Relaxed structures: Ag3Cu2NiSn2

Biaxial strain was applied to Ag3Cu2NiSn2 in the (010) plane. Positive strain is tensile. Indices refer to the conventional cell of the ordered crystal (Pmm2). The atoms and the rest of the lattice relaxed, so that the only stress is the imposed one.

Ag3Cu2NiSn2 (Pmm2), relaxed in LDA (CP2K):
{"group": "Pmm2", "cell": {"a": 4.438, "b": 5.631, "c": 4.949}, "sites": [["Ag", "1b", 0, 0.5, 0.317], ["Ag", "2h", 0.5, 0.2393, 0.1451], ["Cu", "2g", 0, 0.2336, 0.8402], ["Ni", "1c", 0.5, 0, 0.662], ["Sn", "1a", 0, 0, 0.3762], ["Sn", "1d", 0.5, 0.5, 0.6743]]}

Ag3Cu2NiSn2 (Pmm2), -0.5% biaxial strain in the (010) plane, relaxed in PBEsol (VASP):
{"group": "Pmm2", "cell": {"a": 4.447, "b": 5.677, "c": 4.993}, "sites": [["Ag", "1b", 0, 0.5, 0.3168], ["Ag", "2h", 0.5, 0.2397, 0.1464], ["Cu", "2g", 0, 0.2343, 0.8395], ["Ni", "1c", 0.5, 0, 0.6608], ["Sn", "1a", 0, 0, 0.3753], ["Sn", "1d", 0.5, 0.5, 0.6752]]}

Ag3Cu2NiSn2 (Pmm2), -0.5% biaxial strain in the (010) plane, relaxed in LDA (CP2K):
{"group": "Pmm2", "cell": {"a": 4.416, "b": 5.665, "c": 4.925}, "sites": [["Ag", "1b", 0, 0.5, 0.3173], ["Ag", "2h", 0.5, 0.2388, 0.1459], ["Cu", "2g", 0, 0.2324, 0.8393], ["Ni", "1c", 0.5, 0, 0.6625], ["Sn", "1a", 0, 0, 0.3743], ["Sn", "1d", 0.5, 0.5, 0.6756]]}

Ag3Cu2NiSn2 (Pmm2), -1% biaxial strain in the (010) plane, relaxed in PBEsol (VASP):
{"group": "Pmm2", "cell": {"a": 4.425, "b": 5.712, "c": 4.968}, "sites": [["Ag", "1b", 0, 0.5, 0.3169], ["Ag", "2h", 0.5, 0.2393, 0.1473], ["Cu", "2g", 0, 0.2332, 0.8386], ["Ni", "1c", 0.5, 0, 0.6615], ["Sn", "1a", 0, 0, 0.3735], ["Sn", "1d", 0.5, 0.5, 0.6765]]}

Ag3Cu2NiSn2 (Pmm2), -1% biaxial strain in the (010) plane, relaxed in LDA (CP2K):
{"group": "Pmm2", "cell": {"a": 4.394, "b": 5.704, "c": 4.9}, "sites": [["Ag", "1b", 0, 0.5, 0.3174], ["Ag", "2h", 0.5, 0.2383, 0.1468], ["Cu", "2g", 0, 0.2312, 0.8383], ["Ni", "1c", 0.5, 0, 0.6631], ["Sn", "1a", 0, 0, 0.3724], ["Sn", "1d", 0.5, 0.5, 0.6769]]}

Ag3Cu2NiSn2 (Pmm2), -1.5% biaxial strain in the (010) plane, relaxed in PBEsol (VASP):
{"group": "Pmm2", "cell": {"a": 4.402, "b": 5.751, "c": 4.943}, "sites": [["Ag", "1b", 0, 0.5, 0.3168], ["Ag", "2h", 0.5, 0.2388, 0.1481], ["Cu", "2g", 0, 0.2319, 0.8376], ["Ni", "1c", 0.5, 0, 0.6622], ["Sn", "1a", 0, 0, 0.3718], ["Sn", "1d", 0.5, 0.5, 0.6778]]}

Ag3Cu2NiSn2 (Pmm2), -1.5% biaxial strain in the (010) plane, relaxed in LDA (CP2K):
{"group": "Pmm2", "cell": {"a": 4.372, "b": 5.747, "c": 4.875}, "sites": [["Ag", "1b", 0, 0.5, 0.3172], ["Ag", "2h", 0.5, 0.2378, 0.1477], ["Cu", "2g", 0, 0.2298, 0.8372], ["Ni", "1c", 0.5, 0, 0.664], ["Sn", "1a", 0, 0, 0.3705], ["Sn", "1d", 0.5, 0.5, 0.6784]]}

Ag3Cu2NiSn2 (Pmm2), -1.5% biaxial strain in the (010) plane, other dimensions held, relaxed in PBEsol (VASP):
{"group": "Pmm2", "cell": {"a": 4.402, "b": 5.646, "c": 4.943}, "sites": [["Ag", "1b", 0, 0.5, 0.3187], ["Ag", "2h", 0.5, 0.2399, 0.1472], ["Cu", "2g", 0, 0.2351, 0.8385], ["Ni", "1c", 0.5, 0, 0.6612], ["Sn", "1a", 0, 0, 0.3732], ["Sn", "1d", 0.5, 0.5, 0.6755]]}

Ag3Cu2NiSn2 (Pmm2), -1.5% biaxial strain in the (010) plane, other dimensions held, relaxed in LDA (CP2K):
{"group": "Pmm2", "cell": {"a": 4.372, "b": 5.631, "c": 4.875}, "sites": [["Ag", "1b", 0, 0.5, 0.3194], ["Ag", "2h", 0.5, 0.2391, 0.1468], ["Cu", "2g", 0, 0.2337, 0.8381], ["Ni", "1c", 0.5, 0, 0.6626], ["Sn", "1a", 0, 0, 0.3721], ["Sn", "1d", 0.5, 0.5, 0.6761]]}
